Relaxed structures: SrH2O2

In SrH2O2, one Sr atom in 8 was replaced by K, Pb or Bi. All runs used one cell of 40 atoms, in which the atoms and the lattice relaxed.

SrH2O2 (Pnma), relaxed in r2SCAN:
{"group": "Pnma", "cell": {"a": 9.834, "b": 3.916, "c": 6.04}, "sites": [["H", "4c", 0.0284, 0.75, 0.3716], ["H", "4c", 0.0907, 0.75, 0.6882], ["O", "4c", 0.106, 0.75, 0.8471], ["O", "4c", 0.1264, 0.75, 0.3706], ["Sr", "4c", 0.1602, 0.25, 0.1019]]}

K substituting for Sr in SrH2O2 (Pnma), 1 in 8, spin-polarized, relaxed in r2SCAN:
40
Lattice="-0.01 3.9188 6.0535 -0.01 -3.9188 6.0535 9.915 0 -0.0173" pbc="T T T"
H 9.022 0.98 1.876
O 4.01 0.98 2.132
H 0.289 -0.893 2.205
O 1.214 -1.121 2.346
Sr 6.557 0.98 2.393
Sr 3.383 -0.964 3.639
O 8.643 0.98 3.824
O 6.017 -0.984 3.95
H 9.602 0.98 3.941
H 0.891 -0.92 4.056
H 5.857 -0.965 4.908
H 5.857 2.924 4.908
O 0.974 -0.764 5.025
O 0.974 2.723 5.025
O 3.778 -2.939 5.236
H 4.742 -2.939 5.218
O 3.712 0.98 5.279
H 4.674 0.98 5.326
Sr 8.308 -0.991 5.435
Sr 8.308 2.95 5.435
K 1.56 -2.939 6.628
Sr 1.601 0.98 6.712
H 5.24 -1.029 6.82
O 6.202 -0.956 6.827
O 6.202 2.916 6.827
H 5.24 2.989 6.82
O 8.74 -2.939 6.997
O 8.848 0.98 6.961
H 3.971 -2.939 7.213
H 4.06 0.98 7.206
H 9.023 0.98 7.914
O 3.902 0.98 8.165
H 0.278 -1.067 8.259
O 1.204 -0.838 8.4
Sr 6.529 0.98 8.455
Sr 3.373 -0.995 9.693
H 9.592 0.98 9.746
O 8.637 0.98 9.88
O 6.007 -0.975 10.003
H 0.881 -1.039 10.109

K substituting for Sr in SrH2O2 (Pnma), 1 in 8, spin-polarized, relaxed in PBEsol:
40
Lattice="-0.0075 3.8904 5.9249 -0.0075 -3.8904 5.9249 9.8609 0 -0.0129" pbc="T T T"
H 8.924 0.973 1.915
H 0.268 -0.819 2.144
O 3.996 0.973 2.077
O 1.185 -1.106 2.319
Sr 6.512 0.973 2.345
Sr 3.371 -0.954 3.585
O 8.633 0.973 3.701
O 5.982 -0.975 3.874
H 0.909 -0.938 3.934
H 9.595 0.973 3.888
H 5.869 -0.954 4.861
O 0.978 -0.775 4.927
O 0.978 2.72 4.927
H 5.869 2.9 4.861
H 4.775 -2.918 5.095
O 3.803 -2.918 5.189
O 3.71 0.973 5.221
H 4.687 0.973 5.229
Sr 8.295 -0.991 5.306
Sr 8.295 2.936 5.306
K 1.557 -2.918 6.486
O 6.148 -0.955 6.637
Sr 1.553 0.973 6.572
O 6.148 2.9 6.637
H 5.178 -1.067 6.671
H 5.178 3.012 6.671
O 8.774 0.973 6.811
O 8.707 -2.918 6.869
H 3.948 -2.918 7.006
H 3.979 0.973 7.018
H 8.912 0.973 7.791
O 3.868 0.973 8.004
H 0.261 -1.126 8.069
O 1.177 -0.839 8.244
Sr 6.464 0.973 8.256
Sr 3.364 -0.991 9.51
H 9.582 0.973 9.509
O 8.611 0.973 9.617
O 5.974 -0.971 9.799
H 0.901 -1.008 9.859

Pb substituting for Sr in SrH2O2 (Pnma), 1 in 8, relaxed in r2SCAN:
40
Lattice="0.0053 3.9103 6.0465 0.0053 -3.9103 6.0465 9.9132 0 0.009" pbc="T T T"
H 9.011 0.978 1.894
O 4.024 0.978 2.146
O 1.221 -1.086 2.336
H 0.266 -0.961 2.312
Sr 6.559 0.978 2.412
Sr 3.393 -0.976 3.624
O 8.69 0.978 3.77
H 9.653 0.978 3.812
O 6.026 -0.969 3.942
H 0.93 -1.108 4.191
H 5.865 -0.987 4.9
H 5.865 2.942 4.9
O 3.733 -2.933 5.21
O 1.022 -0.987 5.156
O 1.022 2.942 5.156
H 4.691 -2.933 5.334
O 3.679 0.978 5.255
H 4.643 0.978 5.266
Sr 8.319 -0.972 5.409
Sr 8.319 2.927 5.409
Pb 1.501 -2.933 6.633
Sr 1.587 0.978 6.674
H 5.278 -1.019 6.831
O 6.241 -0.986 6.822
O 6.241 2.941 6.822
H 5.278 2.974 6.831
O 8.851 0.978 6.936
O 8.907 -2.933 6.971
H 4.016 -2.933 7.224
H 4.056 0.978 7.164
H 9.012 0.978 7.891
O 3.922 0.978 8.125
H 0.271 -0.994 8.358
O 1.226 -0.869 8.383
Sr 6.543 0.978 8.442
Sr 3.398 -0.979 9.67
H 9.604 0.978 9.751
O 8.645 0.978 9.851
O 6.032 -0.986 9.989
H 0.936 -0.847 10.238

Pb substituting for Sr in SrH2O2 (Pnma), 1 in 8, relaxed in PBEsol:
40
Lattice="-0.0019 3.875 5.9286 -0.0019 -3.875 5.9286 9.8703 0 -0.0029" pbc="T T T"
H 8.937 0.969 1.901
O 4.002 0.969 2.081
O 1.189 -1.089 2.35
H 0.225 -0.959 2.272
Sr 6.51 0.969 2.345
Sr 3.395 -0.968 3.565
O 8.67 0.969 3.639
H 9.643 0.969 3.733
O 5.998 -0.959 3.857
H 0.956 -1.084 4.065
H 5.877 -0.971 4.842
H 5.877 2.908 4.842
O 1.009 -0.97 5.059
O 1.009 2.908 5.059
O 3.752 -2.906 5.154
H 4.729 -2.906 5.21
O 3.679 0.969 5.192
H 4.656 0.969 5.169
Sr 8.293 -0.966 5.28
Sr 8.293 2.904 5.28
Pb 1.462 -2.906 6.517
O 6.183 -0.979 6.631
Sr 1.557 0.969 6.56
O 6.183 2.917 6.631
H 5.209 -1.039 6.681
H 5.209 2.976 6.681
O 8.859 -2.906 6.833
O 8.797 0.969 6.788
H 3.957 -2.906 7.02
H 3.989 0.969 6.976
H 8.912 0.969 7.771
O 3.89 0.969 7.964
H 0.223 -0.979 8.201
O 1.187 -0.848 8.278
Sr 6.479 0.969 8.25
Sr 3.393 -0.97 9.493
H 9.585 0.969 9.536
O 8.61 0.969 9.598
O 5.996 -0.979 9.786
H 0.954 -0.854 9.993
